Crystal record: Ba3RhFeO6 (R-3c)

The starting structure is that of Sr3CuIrO6 (C2/c), with Cu replaced by Fe, Ir replaced by Rh, and Sr replaced by Ba.

VASP relaxed the atoms and the lattice in PBE+U, with PBE PAW potentials (O, Fe_pv, Rh_pv, Ba_sv_GW), a 520 eV cutoff, Gaussian smearing of 0.05 eV, U = 5.3 eV on Fe d and 3×3×3 k-points along the computed cell's own vectors. r2SCAN was run once at that geometry, with no U, from the same starting spins. The spins are collinear and spin–orbit coupling is left out, so no moment has an orbital part. An atom's moment is the part within a sphere round it, so the atoms' moments needn't add up to the cell's. In a test, such moments on V to Ni lay typically 0.2 to 0.4 μB from measured ordered moments. In a test, a search of spin orders like the one below ended with antiparallel spins for three in four known antiferromagnets, and with parallel ones for seven in eight ferromagnets.

Computing times, on virtual CPUs of a shared server
Method | k-points | Work | Runs | Total CPU time
PBE+U (VASP) | 3×3×3 | 1 cell of 22 atoms, relaxed | 3 | 39 min
r2SCAN (VASP) | 3×3×3 | 1 cell of 22 atoms, fixed geometry | 1 | 29 min
A total includes any relaxation, mostly from another method's geometry, and further runs for band edges, spin states, other properties or references, whose cells and meshes can differ.

The PBE+U formation energy is against the pure elements, each relaxed by the same method but with no U on Fe. It includes the fitted corrections of Wang et al. (2021) that the Materials Project uses: −0.687 eV for each O and −2.256 eV for each Fe. In a test on known compounds, such values lay typically 0.05 eV per atom from measured enthalpies, and over 0.18 in one case of ten. It doesn't show whether the crystal is stable against other compounds.

Net spin moment of the 22-atom cell: PBE+U gives 10.00 μB, r2SCAN gives 10.01 μB
Formation energy: PBE+U gives −2.381 eV/atom
Volume: PBE+U gives 15.34 Å³ per atom

In PBE+U the state given has parallel spins, and a gap at the computed k-points. Its spins started with sizes of 5 μB on Fe and 1 μB on Rh. The crystal was first relaxed from a start with parallel spins, and one other pattern of signs was then tried at that geometry. The first state is the one given. The other had antiparallel spins that cancel, and lay within 1 meV per atom of Fe of it, above or below. So small a difference leaves the true order open. The relaxation kept the symmetry of the atoms and their starting spins. Any distortions of under 0.02 Å were then averaged out. The crystal started in the space group C2/c and ended in R-3c.

The crystal is trigonal, R-3c (No. 167, hexagonal axes), with a = 10.169 Å, c = 11.305 Å. These and the sites are of the conventional cell, and the computed one has 22 atoms.

Element | Site | Position | Spin moment in PBE+U (μB) | Spin moment in r2SCAN (μB)
O | 36f | 0.1614, 0.0183, 0.1222 | 0.09 | 0.12
Fe | 6a | 0, 0, 1/4 | 4.21 | 4.02
Rh | 6b | 0, 0, 0 | 0.07 | 0.06
Ba | 18e | 0, 0.3680, 1/4 | 0.00 | 0.00